Orthorhombic Sr2VSi3 from first principles

The starting structure is that of LiSr2Ge3 (Fddd), with Li replaced by V, and Ge replaced by Si.

Method
VASP relaxed the atoms and the lattice in PBE, with PBE PAW potentials (Si, V_pv, Sr_sv), a 520 eV cutoff, Gaussian smearing of 0.1 eV and 4×4×4 k-points along the computed cell's own vectors. The spins are collinear and spin–orbit coupling is left out, so no moment has an orbital part. An atom's moment is the part within a sphere round it, so the atoms' moments needn't add up to the cell's. In a test, such moments on V to Ni lay typically 0.2 to 0.4 μB from measured ordered moments. In a test, a search of spin orders like the one below ended with antiparallel spins for three in four known antiferromagnets, and with parallel ones for seven in eight ferromagnets.

Computing times, on virtual CPUs of a shared Intel Xeon server
Method | k-points | Work | Runs | Total CPU time
PBE (VASP) | 4×4×4 | 1 cell of 24 atoms, relaxed | 6 | 9.6 h
A total includes any relaxation, mostly from another method's geometry, and further runs for band edges, spin states, other properties or references, whose cells and meshes can differ.

The PBE formation energy is against the pure elements, each relaxed by the same method, and has no fitted corrections. In a test on known compounds, such values lay typically 0.05 eV per atom from measured enthalpies, and over 0.18 in one case of ten. It doesn't show whether the crystal is stable against other compounds.

Results
Property | Method and value
Net spin moment of the 24-atom cell | PBE gives 0.00 μB
Formation energy | PBE gives −0.175 eV/atom
Volume | PBE gives 24.59 Å³ per atom

In PBE the state given has antiparallel spins that cancel, and no gap or one of under 0.1 eV. Its spins started with sizes of 2.5 μB on V. The crystal was first relaxed from a start with parallel spins, and two other patterns of signs were then tried at that geometry. The lower lay 62 meV per atom of V below the first state, so it was relaxed in its turn and is the one given. The first had parallel spins, with a net moment of 14.80 μB for this cell. An order that wasn't tried may lie lower. The relaxation kept the symmetry of the atoms and their starting spins. Any distortions of under 0.02 Å were then averaged out.

Structure
The crystal is orthorhombic (Fddd). Its 24-atom cell in fractional coordinates:
a, b, c = 11.919, 10.274, 8.54 Å; α, β, γ = 78.02°, 57.48°, 44.5°
Si 0.1735 0.8263 0.6628
Si 0.3374 0.6628 0.8263
Si 0.6628 0.3374 0.1735
Si 0.8263 0.1735 0.3374
Si 0.0765 0.4237 0.5872
Si 0.9126 0.5872 0.4237
Si 0.5872 0.9126 0.0765
Si 0.4237 0.0765 0.9126
Si 0.6641 0.3359 0.6641
Si 0.3359 0.6641 0.3359
Si 0.5859 0.9141 0.5859
Si 0.9141 0.5859 0.9141
V 0.8337 0.1663 0.8337
V 0.1663 0.8337 0.1663
V 0.4163 0.0837 0.4163
V 0.0837 0.4163 0.0837
Sr 0.6236 0.6236 0.3764
Sr 0.3764 0.3764 0.6236
Sr 0.6264 0.6264 0.8736
Sr 0.8736 0.8736 0.6264
Sr 0.125 0.125 0.875
Sr 0.875 0.875 0.125
Sr 0.125 0.125 0.375
Sr 0.375 0.375 0.125

Spin moments in μB, in the same order of atoms:
PBE: −0.06 0.06 −0.06 0.06 0.06 −0.06 0.06 −0.06 −0.06 0.06 0.06 −0.06 2.59 −2.59 −2.59 2.59 0.00 0.00 0.00 0.00 0.00 0.00 0.00 0.00